Crystal record: CaZnSO (Pmm2)

This crystal was derived from MgZnO2 (Pmmn; itself made from MgO by substitution) by replacing Mg by Ca, then replacing 50% of the O by S in an ordered pattern.

Method
Structure relaxed by PBEsol in the program Quantum ESPRESSO. Also run on that structure: the hybrid HSE06@PBE (GPAW) and optB88-vdW+U (VASP; U = 7.5 eV on Zn d).

Computing times, on virtual CPUs of a shared Intel Xeon server
Method | k-points | One run
PBEsol (Quantum ESPRESSO) | 8×6×4 | 3.3 min on 2 CPUs
optB88-vdW+U (VASP) | 8×6×4 | not given
r2SCAN+rVV10 (VASP) | 8×6×4 | not given
HSE06@PBE (GPAW) | 5×3×2 | not given
One run is the wall time to compute the 8-atom cell from scratch, at fixed geometry with those k-points, plus any analysis of its bands, orbitals and charges, which differs between methods.

An atom moved by 0.9 Å as the cell relaxed, so its bonds may not be those that it was built with. A machine-learned potential finds that this structure, once disturbed, distorts and gains at least 124 meV per atom. The formation energy's elemental references include the S8 molecule.

Properties
Method | Band gap (eV) | Formation energy (eV/atom) | Volume per atom (Å³) | Harmonic-mean electron mass (m_e)
PBEsol | 1.85 | −1.567 | 16.80 | 0.340
HSE06@PBE | 2.95 | n/a | n/a | n/a
optB88-vdW+U | 2.15 | n/a | n/a | 0.363

In PBEsol the gap is indirect; the valence edge is mainly S p.

Experiment
A sample of this composition has been made, with a cell that fits P63mc (quoted by Ding et al., 2022).

Stability
At 0 K, the machine-learned potential MACE-MPA-0 finds it unstable, with imaginary vibration at the zone centre (down to 243i cm⁻¹).

Structure
data_CaZnSO
_symmetry_space_group_name_H-M 'Pmm2'
_symmetry_Int_Tables_number 25
_cell_length_a 3.617
_cell_length_b 4.792
_cell_length_c 7.755
_cell_angle_alpha 90
_cell_angle_beta 90
_cell_angle_gamma 90
loop_
_atom_site_label
_atom_site_fract_x
_atom_site_fract_y
_atom_site_fract_z
S1 0 0.5 0.1871
S2 0 0.5 0.6134
O1 0.5 0 0.9269
O2 0.5 0 0.4093
Ca1 0 0 0.0839
Ca2 0.5 0.5 0.8779
Zn1 0 0 0.5106
Zn2 0.5 0.5 0.3909